Relaxed structures: MgZn4O5

A uniaxial stress strained MgZn4O5 along [010]. Positive strain is tensile. Indices refer to the conventional cell of the ordered crystal (Imm2). On the cubic axes of the simpler crystal in which Mg and Zn aren't told apart, [010] is of the type <110>. The atoms and the rest of the lattice relaxed, so that the only stress is the imposed one.

MgZn4O5 (Imm2), relaxed in r2SCAN (VASP):
{"group": "Imm2", "cell": {"a": 3.231, "b": 16.122, "c": 4.55}, "sites": [["Mg", "2a", 0, 0, 0.9961], ["O", "2b", 0, 0.5, 0.2535], ["O", "4d", 0, 0.0989, 0.248], ["O", "4d", 0, 0.3002, 0.2507], ["Zn", "4d", 0, 0.1999, 0.0022], ["Zn", "4d", 0, 0.4003, 0.9993]]}

MgZn4O5 (Imm2), -1.2% uniaxial strain along [010], relaxed in r2SCAN (VASP):
{"group": "Imm2", "cell": {"a": 3.226, "b": 15.928, "c": 4.596}, "sites": [["Mg", "2a", 0, 0, 0.0048], ["O", "2b", 0, 0.5, 0.7453], ["O", "4d", 0, 0.0989, 0.7508], ["O", "4d", 0, 0.3003, 0.748], ["Zn", "4d", 0, 0.2, 0.9991], ["Zn", "4d", 0, 0.4004, 0.0021]]}

MgZn4O5 (Imm2), -1.2% uniaxial strain along [010], relaxed in PBEsol (VASP):
{"group": "Imm2", "cell": {"a": 3.228, "b": 15.93, "c": 4.592}, "sites": [["Mg", "2a", 0, 0, 0.0053], ["O", "2b", 0, 0.5, 0.7473], ["O", "4d", 0, 0.0993, 0.7502], ["O", "4d", 0, 0.3003, 0.7475], ["Zn", "4d", 0, 0.2001, 0.9988], ["Zn", "4d", 0, 0.4002, 0.0022]]}

MgZn4O5 (Imm2), +1.2% uniaxial strain along [010], relaxed in r2SCAN (VASP):
{"group": "Imm2", "cell": {"a": 3.237, "b": 16.315, "c": 4.499}, "sites": [["Mg", "2a", 0, 0, 0.9961], ["O", "2b", 0, 0.5, 0.2515], ["O", "4d", 0, 0.0989, 0.2466], ["O", "4d", 0, 0.3002, 0.25], ["Zn", "4d", 0, 0.1999, 0.0045], ["Zn", "4d", 0, 0.4002, 0]]}

MgZn4O5 (Imm2), +1.2% uniaxial strain along [010], relaxed in PBEsol (VASP):
{"group": "Imm2", "cell": {"a": 3.24, "b": 16.317, "c": 4.494}, "sites": [["Mg", "2a", 0, 0, 0.9964], ["O", "2b", 0, 0.5, 0.2502], ["O", "4d", 0, 0.0993, 0.2475], ["O", "4d", 0, 0.3002, 0.2502], ["Zn", "4d", 0, 0.2, 0.0037], ["Zn", "4d", 0, 0.4, 0.0004]]}

MgZn4O5 (Imm2), +2.4% uniaxial strain along [010], relaxed in r2SCAN (VASP):
{"group": "Imm2", "cell": {"a": 3.245, "b": 16.509, "c": 4.444}, "sites": [["Mg", "2a", 0, 0, 0.9972], ["O", "2b", 0, 0.5, 0.2505], ["O", "4d", 0, 0.0989, 0.2456], ["O", "4d", 0, 0.3002, 0.2487], ["Zn", "4d", 0, 0.1999, 0.0052], ["Zn", "4d", 0, 0.4001, 0.0016]]}

MgZn4O5 (Imm2), +2.4% uniaxial strain along [010], relaxed in PBEsol (VASP):
{"group": "Imm2", "cell": {"a": 3.247, "b": 16.511, "c": 4.441}, "sites": [["Mg", "2a", 0, 0, 0.9973], ["O", "2b", 0, 0.5, 0.2488], ["O", "4d", 0, 0.0994, 0.2463], ["O", "4d", 0, 0.3002, 0.2491], ["Zn", "4d", 0, 0.2, 0.005], ["Zn", "4d", 0, 0.3999, 0.0015]]}

MgZn4O5 (Imm2), +2.4% uniaxial strain along [010], other dimensions held, relaxed in r2SCAN (VASP):
{"group": "Imm2", "cell": {"a": 3.231, "b": 16.509, "c": 4.55}, "sites": [["Mg", "2a", 0, 0, 0.9978], ["O", "2b", 0, 0.5, 0.2502], ["O", "4d", 0, 0.099, 0.2455], ["O", "4d", 0, 0.3002, 0.2484], ["Zn", "4d", 0, 0.1999, 0.0052], ["Zn", "4d", 0, 0.4001, 0.0019]]}

MgZn4O5 (Imm2), +2.4% uniaxial strain along [010], other dimensions held, relaxed in PBEsol (VASP):
{"group": "Imm2", "cell": {"a": 3.233, "b": 16.511, "c": 4.544}, "sites": [["Mg", "2a", 0, 0, 0.9975], ["O", "2b", 0, 0.5, 0.2482], ["O", "4d", 0, 0.0994, 0.2461], ["O", "4d", 0, 0.3002, 0.2489], ["Zn", "4d", 0, 0.2, 0.0052], ["Zn", "4d", 0, 0.3999, 0.0019]]}
